Relaxed structures: CoCuAl

In CoCuAl, every Cu atom was replaced by Ti, Ni, Ru or Ag. Each began in the structure of CoCuAl, and the atoms and the lattice relaxed within its symmetry.

CoCuAl (F-43m), spin-polarized, relaxed in r2SCAN (VASP):
{"group": "F-43m", "cell": {"a": 5.541}, "sites": [["Al", "4c", 0.25, 0.25, 0.25], ["Co", "4d", 0.25, 0.25, 0.75], ["Cu", "4b", 0, 0, 0.5]]}

CoTiAl (F-43m), unstable to distortion according to a learned potential, relaxed in PBEsol (VASP):
{"group": "F-43m", "cell": {"a": 5.777}, "sites": [["Al", "4d", 0.25, 0.25, 0.75], ["Co", "4c", 0.25, 0.25, 0.25], ["Ti", "4b", 0, 0, 0.5]]}

CoNiAl (F-43m), spin-polarized, relaxed in r2SCAN (VASP):
{"group": "F-43m", "cell": {"a": 5.464}, "sites": [["Al", "4d", 0.25, 0.25, 0.75], ["Co", "4c", 0.25, 0.25, 0.25], ["Ni", "4b", 0, 0, 0.5]]}

CoAgAl (F-43m), spin-polarized, not the ground state, unstable to distortion according to a learned potential, relaxed in PBEsol (VASP):
{"group": "F-43m", "cell": {"a": 5.824}, "sites": [["Ag", "4b", 0, 0, 0.5], ["Al", "4d", 0.25, 0.25, 0.75], ["Co", "4c", 0.25, 0.25, 0.25]]}

CoNiAl (F-43m), held on the lattice of CoCuAl, spin-polarized, relaxed in r2SCAN (VASP):
{"group": "F-43m", "cell": {"a": 5.541}, "sites": [["Al", "4d", 0.25, 0.25, 0.75], ["Co", "4c", 0.25, 0.25, 0.25], ["Ni", "4b", 0, 0, 0.5]]}

CoNiAl (F-43m), held on the lattice of CoCuAl, spin-polarized, relaxed in PBEsol (VASP):
{"group": "F-43m", "cell": {"a": 5.466}, "sites": [["Al", "4d", 0.25, 0.25, 0.75], ["Co", "4c", 0.25, 0.25, 0.25], ["Ni", "4b", 0, 0, 0.5]]}
